Computed properties of Zr4GaC (P4/mcc)

This crystal was modelled from Ta4GaB (P4/mcc) by replacing Ta by Zr, then replacing B by C.

r2SCAN: meta-GGA DFT (VASP), gave the structure
PBEsol: plane-wave DFT (VASP), relaxed for itself
MACE-MPA-0: machine-learned potential, relaxed for itself

Computing times, on virtual CPUs of a shared Intel Xeon server
Method | k-points | One run
r2SCAN (VASP) | 5×5×6 | 5.5 min on 2 CPUs
PBEsol (VASP) | 5×5×6 | 2 min on 2 CPUs
OFR2 (VASP) | 5×5×6 | 2.8 min on 2 CPUs
LAK (VASP) | 5×5×6 | 4.3 min on 4 CPUs
HSE06 (VASP) | 6×6×6 | 73 min on 16 CPUs
MACE-MPA-0 | n/a | under 1 s on 1 CPU
One run is the wall time to compute the 12-atom cell from scratch, at fixed geometry with those k-points, plus any analysis of its bands, orbitals and charges, which differs between methods. HSE06 (VASP) takes its exact exchange from every second k-point along each axis.

The formation energy's elemental references include diamond-cubic C. Optical values are for the mean permittivity over polarisations, from direct transitions, broadened by 0.1 eV or more, and lack excitons, local fields and phonons. They have a k-mesh of their own (8×8×10), which can leave them a few per cent off. Free electrons have Gaussian fillings of 0.2 eV here, and an assumed damping of 0.1 eV. In tests on known metals, the reflectance of orange or red light was typically 5 points off, but up to 30 in coloured ones such as copper and gold. In tests on known crystals, the index and extinction at 193 nm were typically 0.1 off, and at times 0.6.

The crystal is tetragonal (P4/mcc). Its primitive cell in fractional coordinates:
a, b, c = 6.283, 6.283, 5.385 Å; α, β, γ = 90°, 90°, 90°
C 0.5 0.5 0.25
C 0.5 0.5 0.75
Ga 0 0 0.25
Ga 0 0 0.75
Zr 0.1838 0.3587 0
Zr 0.8162 0.6413 0
Zr 0.6413 0.1838 0
Zr 0.3587 0.8162 0
Zr 0.1838 0.6413 0.5
Zr 0.8162 0.3587 0.5
Zr 0.6413 0.8162 0.5
Zr 0.3587 0.1838 0.5

Property | r2SCAN | PBEsol | MACE-MPA-0
Formation energy (eV/atom) | −0.400 | −0.386 | −0.360
Volume per atom (Å³) | 17.71 | 17.20 | 17.79
Reflectance at 589 nm (%) | 54.9 | 57.8 | n/a
Refractive index at 589 nm | 2.62 | 2.55 | n/a
Extinction coefficient at 193 nm | 2.33 | 2.46 | n/a
Bulk modulus (GPa) | n/a | n/a | 113

It has no band gap in r2SCAN, and the states at the Fermi level are mainly Zr d. It has none in HSE06 either.

At 0 K, MACE-MPA-0 finds no imaginary vibration at the zone centre.